Orthorhombic Be2HgSSe2 from first principles

Be2HgSSe2 was derived from Mg2ZnSSe2 (Cmc21) by replacing Mg by Be, then replacing Zn by Hg.

We optimised the atoms and lattice with plane-wave HSE06 in our DFT code, keeping the symmetry. We then ran G0W0@r2SCAN (VASP) on the result. For comparison we relaxed it with r2SCAN (our DFT code).

Computing times, on virtual CPUs of a shared AMD EPYC server
Method | k-points | One run
HSE06 (our DFT code) | 5×5×4 | 69 s on 4 CPUs
r2SCAN (our DFT code) | 5×5×4 | 84 s on 1 CPU
r2SCAN+rVV10 (VASP) | 5×5×4 | not given
PBE0 (our DFT code) | 3×3×3 | 1.7 min on 1 CPU
G0W0@r2SCAN (VASP) | 3×3×2 | not given
evGW@r2SCAN (VASP) | 2×2×2 | not given
G0W0+BSE (VASP) | 5×5×5 | not given
One run is the wall time to compute the 12-atom cell from scratch, at fixed geometry with those k-points, plus any analysis of its bands, orbitals and charges, which differs between methods. Semilocal runs correct the energies, forces and stresses of PBE0 (our DFT code) for a coarse k-mesh, and a single run's time leaves them out. The time of a method with +BSE in its name includes its semilocal bands and screening, but not the run whose gap it borrows.

The G0W0@r2SCAN gap is rough, as its basis and k-mesh aren't fully converged. Spin-orbit coupling is left out of the properties listed below, though the crystal holds Hg. The formation energy's elemental references include the S8 molecule.

The crystal is orthorhombic (Cmc21). Its primitive cell in POSCAR format:
Be2HgSSe2
1.0
5.6234 -3.3002 0
5.6234 3.3002 0
0 0 6.2481
Be S Hg Se
4 2 2 4
Direct
0.3306 0 0.0043
0.6694 0 0.5043
0 0.6694 0.0043
0 0.3306 0.5043
0.2915 0.7085 0.9274
0.7085 0.2915 0.4274
0.3276 0.6724 0.5196
0.6724 0.3276 0.0196
0.3331 0.0446 0.3632
0.6669 0.9554 0.8632
0.9554 0.6669 0.3632
0.0446 0.3331 0.8632

At 0 K, HSE06 finds no imaginary vibration at the zone centre.

Property | HSE06 | G0W0@r2SCAN | r2SCAN
Band gap (eV) | 2.85 | 3.17 | 2.29
Formation energy (eV/atom) | −0.739 | n/a | −0.738
Volume per atom (Å³) | 19.33 | n/a | 19.46
Harmonic-mean electron mass (m_e) | n/a | n/a | 0.280
Harmonic-mean hole mass (m_e) | n/a | n/a | 0.44

In HSE06 the gap is direct. evGW@r2SCAN tends to overestimate gaps. The self-consistent evGW@r2SCAN in the program VASP gives a band gap of 3.43 eV. Excitons were added by the Bethe-Salpeter equation (G0W0+BSE, in VASP), on r2SCAN bands moved rigidly to the gap of G0W0@r2SCAN. The equation's k-mesh and limited bands can put its refractive index 5% off, or 10% near the absorption edge. Too narrow a borrowed gap puts the excitons too low by as much, and an index too high. In G0W0+BSE, the mean refractive index at 589 nm is 2.79.